Relaxed structures: As2OS2

One point defect at a time was put into As2OS2: O vacancy (site 2 of 2); As vacancy (site 4 of 4); As interstitial. The perfect cell has 30 atoms. Its lattice was held, and the atoms relaxed.

As2OS2 (P1), relaxed in r2SCAN+D3(BJ):
30
Lattice="-4.5291 -5.2647 -0.6036 0.2176 -2.4035 8.4045 -8.589 5.8167 0.5918" pbc="T T T"
As -0.086 -0.085 0.279
As -4.459 0.098 0.275
As -8.831 0.282 0.271
As -6.151 -2.774 1.825
S -1.663 0.257 1.921
S -6.036 0.441 1.918
S -10.408 0.625 1.914
O -3.492 -2.871 2.345
O -7.865 -2.687 2.342
As -5.994 2.675 2.425
As -10.367 2.859 2.421
O -7.709 2.761 2.941
O -5.692 -2.909 3.574
As -3.976 -2.988 4.091
As -8.349 -2.804 4.087
O -5.535 2.539 4.173
O -9.908 2.723 4.169
S -3.605 -0.768 4.581
S -7.978 -0.584 4.577
S -12.351 -0.4 4.573
As -8.193 2.645 4.686
As -5.303 -5.856 5.64
As -5.146 -0.408 6.24
As -9.519 -0.224 6.236
S -1.273 -2.73 6.837
S -5.646 -2.546 6.833
S -10.019 -2.362 6.83
S -3.887 -5.631 7.474
S -3.73 -0.182 8.074
S -8.103 0.002 8.07

A neutral O vacancy (site 2 of 2) in As2OS2 (P1), 30-atom cell, relaxed in r2SCAN+D3(BJ):
29
Lattice="-4.5291 -5.2647 -0.6036 0.2176 -2.4035 8.4045 -8.589 5.8167 0.5918" pbc="T T T"
As -0.109 -0.078 0.247
As -4.424 0.086 0.326
As -8.778 0.326 0.277
As -6.107 -2.792 1.89
S -1.671 0.271 1.912
S -6.006 0.471 1.95
S -10.247 0.729 2.007
O -3.388 -2.849 2.417
O -7.815 -2.733 2.412
As -10.293 2.978 2.358
As -5.914 2.708 2.476
O -7.658 2.895 2.784
O -5.619 -2.992 3.634
As -3.909 -3.026 4.129
As -8.349 -2.848 4.149
O -5.53 2.527 4.226
As -8.642 2.72 4.305
S -12.645 -0.471 4.473
S -3.558 -0.809 4.615
S -7.899 -0.648 4.596
As -5.477 -5.905 5.649
As -9.481 -0.249 6.192
As -5.115 -0.43 6.283
S -1.363 -2.786 6.875
S -5.598 -2.568 6.868
S -10 -2.361 6.865
S -3.94 -5.638 7.403
S -8.094 0.041 8.015
S -3.707 -0.192 8.109

A neutral O vacancy (site 2 of 2) in As2OS2 (P1), 30-atom cell, relaxed in rVV10:
29
Lattice="-4.5369 -5.3072 -0.4916 0.1578 -2.5817 8.6811 -8.4737 5.7467 0.5261" pbc="T T T"
As -4.316 0.005 0.279
As -8.652 0.193 0.253
As -8.468 5.629 0.729
S -1.598 0.119 1.924
As -6.063 -2.918 2.025
S -5.954 0.271 1.951
S -10.202 0.495 2.008
As -10.188 2.802 2.43
O -7.818 -2.851 2.542
As -5.836 2.568 2.521
O -3.45 -2.923 2.552
O -7.626 2.772 2.828
O -5.65 -3.107 3.845
As -3.893 -3.103 4.329
O -5.507 2.371 4.324
As -8.28 -2.968 4.352
As -8.519 2.582 4.456
S -12.558 -0.575 4.729
S -3.598 -0.815 4.83
S -7.922 -0.675 4.793
As -5.555 -6.047 6.017
As -5.22 -0.569 6.544
As -9.529 -0.426 6.473
S -5.598 -2.806 7.05
S -1.376 -2.971 7.054
S -9.971 -2.638 7.053
S -3.962 -5.809 7.824
S -8.068 -0.19 8.322
S -3.742 -0.358 8.405

A neutral O vacancy (site 2 of 2) in As2OS2 (P1), 30-atom cell, relaxed in r2SCAN+rVV10:
29
Lattice="-4.5233 -5.2707 -0.6068 0.207 -2.3912 8.395 -8.5607 5.807 0.607" pbc="T T T"
As -0.095 -0.081 0.252
As -4.401 0.077 0.333
As -8.75 0.311 0.29
As -6.1 -2.794 1.886
S -1.66 0.269 1.919
S -5.989 0.464 1.958
S -10.227 0.72 2.018
O -3.396 -2.844 2.407
O -7.808 -2.742 2.41
As -10.272 2.973 2.363
As -5.899 2.706 2.48
O -7.645 2.888 2.788
O -5.617 -2.987 3.635
As -3.904 -3.023 4.125
As -8.334 -2.854 4.152
O -5.523 2.525 4.234
As -8.622 2.716 4.315
S -12.607 -0.481 4.48
S -3.552 -0.804 4.61
S -7.886 -0.65 4.593
As -5.475 -5.899 5.639
As -9.471 -0.251 6.193
As -5.114 -0.425 6.28
S -1.367 -2.776 6.87
S -5.592 -2.566 6.863
S -9.987 -2.366 6.865
S -3.934 -5.631 7.397
S -8.077 0.039 8.016
S -3.7 -0.184 8.106

A neutral As vacancy (site 4 of 4) in As2OS2 (P1), 30-atom cell, spin-polarized, relaxed in r2SCAN+D3(BJ):
29
Lattice="-4.5291 -5.2647 -0.6036 0.2176 -2.4035 8.4045 -8.589 5.8167 0.5918" pbc="T T T"
As -8.792 0.229 0.251
As -4.618 0.153 0.309
S -1.407 0.328 1.621
As -6.11 -2.805 1.893
S -10.309 0.52 1.944
S -6.267 0.516 1.902
O -7.855 -2.898 2.324
O -3.561 -3.06 2.419
As -6.035 2.734 2.435
As -10.472 2.786 2.392
O -7.73 2.957 2.982
O -5.73 -3.164 3.621
As -8.369 -2.948 4.071
As -4.016 -3.139 4.181
O -5.546 2.54 4.164
O -9.958 2.568 4.153
S -3.764 -0.88 4.518
S -7.855 -0.753 4.574
As -8.263 2.485 4.637
S -12.803 -0.717 5.126
As -5.254 -0.45 6.191
As -9.435 -0.272 6.203
S -0.933 -2.028 6.533
S -5.716 -2.589 6.849
S -10.023 -2.372 6.805
S -3.345 -5.155 7.699
As -4.1 -7.122 7.834
S -3.828 -0.185 8.028
S -8.101 -0.028 8.064

A neutral As vacancy (site 4 of 4) in As2OS2 (P1), 30-atom cell, spin-polarized, relaxed in rVV10:
29
Lattice="-4.5369 -5.3072 -0.4916 0.1578 -2.5817 8.6811 -8.4737 5.7467 0.5261" pbc="T T T"
As -8.621 0.139 0.198
As -4.484 0.08 0.246
S -1.373 0.158 1.646
S -10.239 0.307 1.904
S -6.136 0.266 1.936
As -6.096 -2.945 2.002
As -10.376 2.639 2.43
O -3.619 -3.102 2.543
O -7.886 -3.023 2.461
As -5.963 2.567 2.488
O -7.717 2.754 3.018
O -5.767 -3.25 3.806
As -8.3 -3.074 4.282
O -9.919 2.35 4.265
O -5.535 2.393 4.283
As -4.006 -3.227 4.372
S -3.743 -0.925 4.784
S -7.857 -0.775 4.76
As -8.183 2.334 4.755
S -4.319 -6.593 4.887
As -5.322 -0.571 6.458
As -9.442 -0.375 6.492
S -1.002 -2.18 6.752
S -5.711 -2.803 7.036
S -9.959 -2.575 6.984
S -3.412 -5.378 8.124
As -4.089 -7.452 8.212
S -3.861 -0.314 8.355
S -8.044 -0.195 8.383

A neutral As vacancy (site 4 of 4) in As2OS2 (P1), 30-atom cell, spin-polarized, relaxed in r2SCAN+rVV10:
29
Lattice="-4.5233 -5.2707 -0.6068 0.207 -2.3912 8.395 -8.5607 5.807 0.607" pbc="T T T"
As -4.595 0.144 0.317
As -8.761 0.215 0.265
S -1.396 0.322 1.639
As -6.104 -2.806 1.885
S -6.246 0.511 1.914
S -10.287 0.513 1.956
O -7.85 -2.903 2.322
O -3.567 -3.048 2.406
As -6.019 2.734 2.437
As -10.451 2.787 2.39
O -7.717 2.956 2.981
O -5.727 -3.15 3.619
As -8.353 -2.953 4.073
As -4.01 -3.135 4.173
O -5.538 2.545 4.172
O -9.941 2.574 4.156
S -3.75 -0.875 4.518
S -7.84 -0.755 4.575
As -8.245 2.48 4.639
S -12.777 -0.732 5.14
As -5.249 -0.444 6.187
As -9.427 -0.273 6.204
S -0.933 -2.043 6.535
S -5.71 -2.586 6.846
S -10.007 -2.377 6.806
S -3.35 -5.157 7.681
As -4.089 -7.134 7.836
S -3.818 -0.179 8.027
S -8.085 -0.027 8.064

A neutral As interstitial in As2OS2 (P1), 30-atom cell, relaxed in r2SCAN+D3(BJ):
31
Lattice="-4.5291 -5.2647 -0.6036 0.2176 -2.4035 8.4045 -8.589 5.8167 0.5918" pbc="T T T"
As -1.154 -0.871 0.299
As -4.226 0.177 0.526
As -6.253 -2.525 1.701
S -10.774 0.42 1.765
S -2.217 0.365 1.913
S -5.827 0.409 2.072
O -7.921 -2.31 2.216
O -3.485 -2.785 2.419
As -6.057 2.734 2.492
As -10.404 2.593 2.585
O -7.751 2.641 3.066
O -5.782 -2.773 3.419
O -10.041 -2.508 3.6
S -4.1 -6.149 3.875
As -8.291 -2.613 4.036
As -4.134 -2.903 4.104
O -9.95 2.316 4.302
S -7.876 -0.366 4.492
S -3.708 -0.711 4.676
As -8.234 2.604 4.816
As -5.263 -5.658 5.733
As -5.195 -0.249 6.342
As -9.216 -0.055 6.263
S -9.332 -2.462 6.596
S -1.574 -2.517 6.728
S -5.805 -2.487 6.786
S -3.734 -5.52 7.466
S -7.8 0.033 8.048
As -7.674 -2.305 8.135
S -3.792 -0.072 8.163
As -11.758 -1.878 8.253

A neutral As interstitial in As2OS2 (P1), 30-atom cell, relaxed in rVV10:
31
Lattice="-4.5369 -5.3072 -0.4916 0.1578 -2.5817 8.6811 -8.4737 5.7467 0.5261" pbc="T T T"
As -1.139 -1.013 0.334
As -4.233 0.07 0.454
As -6.21 -2.708 1.832
S -10.487 0.218 1.882
S -5.897 0.236 2.021
S -2.223 0.203 2.007
O -7.93 -2.451 2.325
O -3.552 -2.936 2.546
As -6.007 2.624 2.48
As -10.279 2.485 2.672
O -7.746 2.602 3.081
O -5.811 -2.883 3.633
As -8.241 -2.76 4.203
O -5.509 2.608 4.247
S -4.022 -6.167 4.274
As -4.108 -2.99 4.313
O -9.88 2.312 4.461
S -7.862 -0.445 4.665
S -3.685 -0.713 4.863
As -8.081 2.53 4.917
As -5.285 -5.851 6.175
As -9.286 -0.183 6.443
As -5.232 -0.361 6.564
S -9.413 -2.64 6.724
S -1.546 -2.761 6.961
S -5.813 -2.716 6.96
S -3.678 -5.792 7.926
S -7.821 -0.171 8.285
As -7.736 -2.557 8.358
S -3.815 -0.275 8.454
As -11.625 -2.291 8.643

A neutral As interstitial in As2OS2 (P1), 30-atom cell, relaxed in r2SCAN+rVV10:
31
Lattice="-4.5233 -5.2707 -0.6068 0.207 -2.3912 8.395 -8.5607 5.807 0.607" pbc="T T T"
As -1.145 -0.878 0.307
As -4.215 0.168 0.53
As -6.242 -2.531 1.698
S -10.726 0.399 1.783
S -2.205 0.359 1.924
S -5.822 0.4 2.073
O -7.912 -2.321 2.213
O -3.489 -2.795 2.413
As -6.044 2.731 2.492
As -10.373 2.584 2.599
O -7.738 2.642 3.072
O -5.776 -2.769 3.422
O -10.026 -2.522 3.599
S -4.079 -6.139 3.876
As -8.274 -2.621 4.036
As -4.126 -2.902 4.104
O -9.926 2.331 4.323
S -7.872 -0.364 4.483
S -3.697 -0.703 4.669
As -8.203 2.607 4.829
As -5.263 -5.654 5.727
As -5.19 -0.242 6.333
As -9.216 -0.055 6.254
S -9.327 -2.461 6.587
S -1.576 -2.513 6.722
S -5.8 -2.485 6.776
S -3.74 -5.513 7.47
S -7.794 0.036 8.044
As -7.669 -2.303 8.132
S -3.788 -0.066 8.159
As -11.728 -1.883 8.263
